Nb4InSnC2 (P-6m2)

Nb4InSnC2 was derived from Ti4InSnC2 (P-6m2) by replacing Ti by Nb.

The geometry is from r2SCAN (our DFT code, 500 eV cutoff) under symmetry constraints. Values from the hybrid HSE06 (our DFT code), PBEsol (our DFT code) and the machine-learned potential PET-OMAD-S follow a separate relaxation.

Computing times, on virtual CPUs of a shared AMD EPYC server
Method | k-points | One run
r2SCAN (our DFT code) | 14×14×3 | 77 s on 1 CPU
PBEsol (our DFT code) | 14×14×3 | 31 s on 1 CPU
r2SCAN+SOC (our DFT code) | 14×14×3 | 2.2 min on 1 CPU
HSE06 (our DFT code) | 11×11×3 | 35 s on 6 CPUs
PET-OMAD-S | n/a | under 1 s on 1 CPU
One run is the wall time to compute the 8-atom cell from scratch, at fixed geometry with those k-points, plus any analysis of its bands, orbitals and charges, which differs between methods.

The formation energy's elemental references include diamond-cubic C. HSE06 tends to make a metal's bands too wide and its moments too large, so a GGA is often nearer to measurement. The density of states is a broadened average over interpolated bands, and can be 20% or more from the value at the Fermi level itself.

data_Nb4InSnC2
_symmetry_space_group_name_H-M 'P-6m2'
_symmetry_Int_Tables_number 187
_cell_length_a 3.22
_cell_length_b 3.22
_cell_length_c 14.129
_cell_angle_alpha 90
_cell_angle_beta 90
_cell_angle_gamma 120
loop_
_atom_site_label
_atom_site_fract_x
_atom_site_fract_y
_atom_site_fract_z
C1 0.3333 0.6667 0.2518
Nb1 0.6667 0.3333 0.3352
Nb2 0 0 0.1699
In1 0.6667 0.3333 0
Sn1 0 0 0.5

Property | r2SCAN | HSE06 | PBEsol | PET-OMAD-S
Formation energy (eV/atom) | −0.530 | −0.563 | −0.524 | −0.514
Volume per atom (Å³) | 15.86 | 15.64 | 15.51 | 15.53
Bulk modulus (GPa) | 165 | 175 | 172 | 153
Density of states at E_F (states/eV per atom) | 0.46 | 0.38 | 0.48 | n/a
Shear modulus (GPa) | 90 | 102 | 94 | 80
Debye temperature from elasticity (K) | 435 | 461 | 443 | 410

It has no band gap in r2SCAN, and the states at the Fermi level are mainly Nb d. It has none in HSE06 either. GAM in the program VASP disagrees on the formation energy, giving −0.222 eV/atom.

A sample of this composition has been made, with a cell that fits P63/mmc (Rackl, 2020).

At 0 K, PBEsol finds no imaginary vibration at the zone centre.